Tetragonal BaCa3Ag4Se2Te2F4 from first principles

This crystal was modelled from Ba2Ag2SeTeF2 (P4mm) by replacing 75% of the Ba by Ca in an ordered pattern.

VASP relaxed the cell in HSE06, with PBE PAW potentials (F, Ca_sv, Se, Ag, Te_GW, Ba_sv_GW), a 520 eV cutoff, Gaussian smearing of 0.02 eV, 25% exact exchange screened at 0.2 1/Å, and energies, forces and stresses corrected to twice the k-points along each axis by r2SCAN's change. A copy was also relaxed with r2SCAN (VASP) and the machine-learned potential SevenNet-l3i5.

Computing times, on virtual CPUs of a shared Intel Xeon server
Method | k-points | One run
HSE06 (VASP) | 2×2×2 | 5.4 min on 8 CPUs
r2SCAN (VASP) | 4×4×4 | 2.3 min on 16 CPUs
HSE12 (VASP) | 2×2×2 | 4 min on 8 CPUs
SevenNet-l3i5 | n/a | under 1 s on 1 CPU
One run is the wall time to compute the 16-atom cell from scratch, at fixed geometry with those k-points, plus any analysis of its bands, orbitals and charges, which differs between methods. Semilocal runs correct the energies, forces and stresses of HSE06 (VASP) for a coarse k-mesh, and a single run's time leaves them out.

Spin-orbit coupling is left out of the properties listed below, though the crystal holds Te. The HSE06 k-mesh is coarse, which can put its gap about 0.1 eV off.

Property | HSE06 | r2SCAN | SevenNet-l3i5
Band gap (eV) | 1.86 | 1.48 | n/a
Formation energy (eV/atom) | −2.091 | −2.154 | −1.956
Volume per atom (Å³) | 20.91 | 20.74 | 21.45
Bulk modulus (GPa) | n/a | n/a | 49

PBEsol in the program Quantum ESPRESSO disagrees on the band gap, giving 1.00 eV.

At 0 K, SevenNet-l3i5 finds no imaginary vibration in a supercell of 64 atoms. Its HSE06 energy of mixing from Ba2Ag2SeTeF2 and Ca2Ag2SeTeF2 in the P4mm structure is +10 meV/atom.

data_BaCa3Ag4Se2Te2F4
_symmetry_space_group_name_H-M 'I4mm'
_symmetry_Int_Tables_number 107
_cell_length_a 5.937
_cell_length_b 5.937
_cell_length_c 18.988
_cell_angle_alpha 90
_cell_angle_beta 90
_cell_angle_gamma 90
loop_
_atom_site_label
_atom_site_fract_x
_atom_site_fract_y
_atom_site_fract_z
F1 0.2373 0.2373 0.2458
Se1 0 0.5 0.0946
Ag1 0.2515 0.2515 0.4982
Te1 0 0 0.3959
Te2 0 0 0.8921
Ca1 0 0 0.1804
Ba1 0 0 0.6644
Ca2 0 0.5 0.3079